Relaxed structures: NaLi3C2O6

Hydrostatic pressure was applied to NaLi3C2O6. The atoms and the lattice relaxed at each pressure.

NaLi3C2O6 (C2/m), at 4 GPa, relaxed in PBE (VASP):
{"group": "C2/m", "cell": {"a": 8.891, "b": 4.892, "c": 5.471, "beta": 100.6}, "sites": [["C", "4i", 0.1687, 0.5, 0.2631], ["Li", "2c", 0, 0, 0.5], ["Li", "4i", 0.2234, 0.5, 0.7593], ["Na", "2a", 0, 0, 0], ["O", "4i", 0.212, 0, 0.8439], ["O", "8j", 0.1116, 0.2701, 0.3169]]}

NaLi3C2O6 (C2/m), at 8 GPa, relaxed in PBE (VASP):
{"group": "C2/m", "cell": {"a": 8.192, "b": 5.087, "c": 5.367, "beta": 108.67}, "sites": [["C", "4i", 0.1517, 0.5, 0.26], ["Li", "2c", 0, 0, 0.5], ["Li", "4i", 0.1464, 0.5, 0.7284], ["Na", "2a", 0, 0, 0], ["O", "4i", 0.2319, 0, 0.8537], ["O", "8j", 0.0902, 0.2831, 0.3197]]}

NaLi3C2O6 (C2/m), at 12 GPa, relaxed in PBE (VASP):
{"group": "C2/m", "cell": {"a": 8.085, "b": 5.04, "c": 5.278, "beta": 109.25}, "sites": [["C", "4i", 0.151, 0.5, 0.259], ["Li", "2c", 0, 0, 0.5], ["Li", "4i", 0.1484, 0.5, 0.7273], ["Na", "2a", 0, 0, 0], ["O", "4i", 0.2342, 0, 0.8605], ["O", "8j", 0.0905, 0.2818, 0.3224]]}
